Crystal record: Pt3Ni2Au (P4/mmm)

The starting structure is a calculated one from the Alexandria database (agm005772706).

Method
PBEsol: plane-wave DFT (VASP), gave the structure
PBEsol+SOC: plane-wave DFT (VASP), at the PBEsol geometry
MACE-MPA-0: machine-learned potential, relaxed for itself
r2SCAN: meta-GGA DFT (VASP), at the PBEsol geometry

Computing times, on virtual CPUs of a shared AMD EPYC server
Method | k-points | One run
PBEsol (VASP) | 14×14×4 | not given
PBEsol+SOC (VASP) | 14×14×4 | not given
r2SCAN (VASP) | 14×14×4 | not given
v2-sregTM (VASP) | 14×14×4 | not given
MACE-MPA-0 | n/a | under 1 s on 1 CPU
PBEsol+DMFT (w2dynamics) | 12×12×4 | 9.4 min on 8 CPUs
One run is the wall time to compute the 6-atom cell from scratch, at fixed geometry with those k-points, plus any analysis of its bands, orbitals and charges, which differs between methods. DMFT's k-points and times are for primitive cells, which can have fewer atoms, and one run covers its bands and all the iterations of its loop.

The density of states is a broadened average over interpolated bands, and can be 20% or more from the value at the Fermi level itself. Bulk Pt3Ni2Au was computed with parallel spins. At its relaxed geometry under PBEsol, the lower of two antiparallel starts ends within 15 meV per magnetic atom, so the true order is left open.

Properties
Property | PBEsol | PBEsol+SOC | MACE-MPA-0 | r2SCAN
Formation energy (eV/atom) | −0.030 | n/a | −0.038 | n/a
Spin moment per atom (μB) | 0.35 | 0.28 | n/a | 0.46
Volume per atom (Å³) | 13.88 | n/a | 14.57 | n/a
Bulk modulus (GPa) | 239 | n/a | 207 | n/a
Density of states at E_F (states/eV per atom) | 1.30 | 1.36 | n/a | 0.85
Shear modulus (GPa) | 73 | n/a | 60 | n/a

It has no band gap in PBEsol, and the states at the Fermi level are mainly Ni d and Pt d. Dynamical mean-field theory (PBEsol+DMFT in w2dynamics; U = 8.5 eV and J = 0.93 eV on Ni d) describes the paramagnet at 600 K. Such results depend on U and J. The paramagnet is a Fermi liquid. It has a mass enhancement of 1.5 and no large unscreened d moment.

Stability
At 0 K, PBEsol finds no imaginary vibration at the zone centre.

Structure
{"space_group": "P4/mmm (No. 123)", "abc_angstrom": [2.725, 2.725, 11.214], "angles": [90, 90, 90], "sites": [["Ni", "2g", 0, 0, 0.1559], ["Pt", "1c", 0.5, 0.5, 0], ["Pt", "2h", 0.5, 0.5, 0.3091], ["Au", "1b", 0, 0, 0.5]]}